Relaxed structures: Y4TeSe2

One point defect at a time was put into Y4TeSe2: Se vacancy; Y vacancy (6-fold site); Se interstitial. The perfect cell has 28 atoms. Its lattice was held, and the atoms relaxed.

Y4TeSe2 (R-3m), relaxed in PBEsol:
{"group": "R-3m", "cell": {"a": 3.997, "c": 39.916}, "sites": [["Se", "6c", 0, 0, 0.4237], ["Te", "3a", 0, 0, 0], ["Y", "6c", 0, 0, 0.1313], ["Y", "6c", 0, 0, 0.2828]]}

A neutral Se vacancy in Y4TeSe2 (R-3m), 28-atom cell, relaxed in r2SCAN:
{"group": "R3m", "cell": {"a": 8.122, "c": 40.345}, "sites": [["Se", "3a", 0, 0, 0.4222], ["Se", "9b", 0.167, 0.334, 0.9105], ["Se", "9b", 0.1678, 0.3355, 0.7568], ["Te", "3a", 0, 0, 0.9974], ["Te", "9b", 0.1673, 0.3346, 0.3335], ["Y", "3a", 0, 0, 0.1331], ["Y", "3a", 0, 0, 0.2827], ["Y", "3a", 0, 0, 0.7177], ["Y", "3a", 0, 0, 0.8691], ["Y", "9b", 0.0037, 0.5018, 0.1318], ["Y", "9b", 0.0037, 0.5018, 0.7162], ["Y", "9b", 0.0115, 0.5058, 0.2812], ["Y", "9b", 0.1754, 0.3509, 0.2039]]}

A neutral Se vacancy in Y4TeSe2 (R-3m), 28-atom cell, relaxed in PBEsol:
{"group": "R3m", "cell": {"a": 7.993, "c": 39.916}, "sites": [["Se", "3a", 0, 0, 0.9226], ["Se", "9b", 0.1672, 0.3345, 0.4097], ["Se", "9b", 0.1681, 0.3362, 0.2575], ["Te", "3a", 0, 0, 0.4974], ["Te", "9b", 0.1677, 0.3353, 0.8333], ["Y", "3a", 0, 0, 0.2179], ["Y", "3a", 0, 0, 0.369], ["Y", "3a", 0, 0, 0.6333], ["Y", "3a", 0, 0, 0.7827], ["Y", "9b", 0.0038, 0.5019, 0.2162], ["Y", "9b", 0.0039, 0.5019, 0.6316], ["Y", "9b", 0.0078, 0.5039, 0.7814], ["Y", "9b", 0.1761, 0.3522, 0.7038]]}

A neutral Y vacancy (6-fold site) in Y4TeSe2 (R-3m), 28-atom cell, relaxed in r2SCAN:
{"group": "R3m", "cell": {"a": 8.122, "c": 40.345}, "sites": [["Se", "3a", 0, 0, 0.0769], ["Se", "3a", 0, 0, 0.9223], ["Se", "9b", 0.0006, 0.5003, 0.0779], ["Se", "9b", 0.0022, 0.5011, 0.9216], ["Te", "3a", 0, 0, 0.4995], ["Te", "9b", 0.1697, 0.3394, 0.8336], ["Y", "3a", 0, 0, 0.3682], ["Y", "3a", 0, 0, 0.6315], ["Y", "3a", 0, 0, 0.785], ["Y", "9b", 0.0021, 0.5011, 0.2163], ["Y", "9b", 0.0024, 0.5012, 0.3687], ["Y", "9b", 0.0036, 0.5018, 0.784], ["Y", "9b", 0.1689, 0.3378, 0.9643]]}

A neutral Y vacancy (6-fold site) in Y4TeSe2 (R-3m), 28-atom cell, relaxed in PBEsol:
{"group": "R3m", "cell": {"a": 7.993, "c": 39.916}, "sites": [["Se", "3a", 0, 0, 0.0763], ["Se", "3a", 0, 0, 0.9231], ["Se", "9b", 0.0064, 0.5032, 0.9216], ["Se", "9b", 0.167, 0.334, 0.4107], ["Te", "3a", 0, 0, 0.4997], ["Te", "9b", 0.1716, 0.3431, 0.8341], ["Y", "3a", 0, 0, 0.3686], ["Y", "3a", 0, 0, 0.6309], ["Y", "3a", 0, 0, 0.7856], ["Y", "9b", 0.0008, 0.5004, 0.2165], ["Y", "9b", 0.0025, 0.5012, 0.3687], ["Y", "9b", 0.003, 0.5015, 0.7839], ["Y", "9b", 0.1687, 0.3374, 0.9642]]}

A neutral Se interstitial in Y4TeSe2 (R-3m), 28-atom cell, relaxed in r2SCAN:
{"group": "R-3m", "cell": {"a": 8.122, "c": 40.345}, "sites": [["Se", "3a", 0, 0, 0], ["Se", "6c", 0, 0, 0.0807], ["Se", "18h", 0.0022, 0.5011, 0.0775], ["Te", "3b", 0, 0, 0.5], ["Te", "9d", 0, 0.5, 0.5], ["Y", "6c", 0, 0, 0.2172], ["Y", "6c", 0, 0, 0.3689], ["Y", "18h", 0.0038, 0.5019, 0.3708], ["Y", "18h", 0.004, 0.502, 0.2163]]}

A neutral Se interstitial in Y4TeSe2 (R-3m), 28-atom cell, relaxed in PBEsol:
{"group": "R-3m", "cell": {"a": 7.993, "c": 39.916}, "sites": [["Se", "3b", 0, 0, 0.5], ["Se", "6c", 0, 0, 0.42], ["Se", "18h", 0.0035, 0.5017, 0.5771], ["Te", "3a", 0, 0, 0], ["Te", "9e", 0, 0.5, 0], ["Y", "6c", 0, 0, 0.1312], ["Y", "6c", 0, 0, 0.2828], ["Y", "18h", 0.0033, 0.5017, 0.8711], ["Y", "18h", 0.0034, 0.5017, 0.7163]]}
